Relaxed structures: AgAl3

The outermost plane of Al on both faces of a (100) film of AgAl3 was replaced by Mg, In or Sn. The film has 16 atoms in its cell. They relaxed, at the in-plane lattice that an earlier step gave it.

A (100) film of AgAl3, about 10 Å thick ({111} on the underlying cubic axes), relaxed in PBE (VASP):
16
Lattice="5.8711 0 0 0 4.8282 0 0 0 20.2867" pbc="T T F"
Ag 0 4.638 6.533
Al 2.936 4.578 6.635
Al 1.468 2.167 6.657
Al 4.403 2.167 6.657
Al 2.936 1.399 8.952
Al 1.454 3.795 8.963
Al 4.418 3.795 8.963
Ag 0 1.332 9.069
Ag 2.936 3.049 11.217
Al 1.482 0.586 11.323
Al 4.389 0.586 11.323
Al 0 2.982 11.334
Al 1.468 2.215 13.63
Al 4.404 2.215 13.63
Al 0 4.632 13.651
Ag 2.936 4.571 13.754

A (100) film of AgAl3, about 10 Å thick ({111} on the underlying cubic axes), with Mg for the outermost Al, relaxed in PBE (VASP):
16
Lattice="5.8711 0 0 0 4.8282 0 0 0 20.227" pbc="T T F"
Mg 1.422 2.066 6.35
Mg 4.449 2.066 6.35
Mg 2.936 4.492 6.335
Ag 0 4.451 6.65
Al 2.936 1.415 8.938
Ag 0 1.501 8.938
Al 1.497 3.865 8.92
Al 4.374 3.865 8.92
Al 1.439 0.517 11.307
Al 4.433 0.517 11.307
Ag 2.936 2.88 11.289
Al 0 2.967 11.289
Ag 2.936 4.759 13.577
Mg 1.514 2.316 13.877
Mg 4.357 2.316 13.877
Mg 0 4.718 13.892

A (100) film of AgAl3, about 10 Å thick ({111} on the underlying cubic axes), with In for the outermost Al, relaxed in PBE (VASP):
16
Lattice="5.8711 0 0 0 4.8282 0 0 0 20.227" pbc="T T F"
In 2.936 4.69 4.783
In 1.484 2.243 6.321
In 4.387 2.243 6.321
Ag 0 4.662 6.49
Al 1.495 3.889 8.846
Al 4.376 3.889 8.846
Ag 0 1.439 9.011
Al 2.936 1.406 8.971
Ag 2.936 2.942 11.216
Al 0 2.976 11.256
Al 1.441 0.492 11.381
Al 4.43 0.492 11.381
Ag 2.936 4.548 13.737
In 1.451 2.138 13.906
In 4.42 2.138 13.906
In 0 4.52 15.444

A (100) film of AgAl3, about 10 Å thick ({111} on the underlying cubic axes), with Sn for the outermost Al, relaxed in PBE (VASP):
16
Lattice="5.8711 0 0 0 4.8282 0 0 0 20.227" pbc="T T F"
Sn 2.936 0.501 4.7
Sn 1.479 2.862 6.097
Sn 4.392 2.862 6.097
Ag 0 0.452 6.778
Al 2.936 1.465 8.404
Al 1.445 3.961 8.819
Al 4.426 3.961 8.819
Ag 0 1.597 9.416
Ag 2.936 2.785 10.811
Al 1.491 0.42 11.408
Al 4.38 0.42 11.408
Al 0 2.916 11.823
Ag 2.936 3.929 13.449
Sn 1.456 1.519 14.13
Sn 4.415 1.519 14.13
Sn 0 3.88 15.527
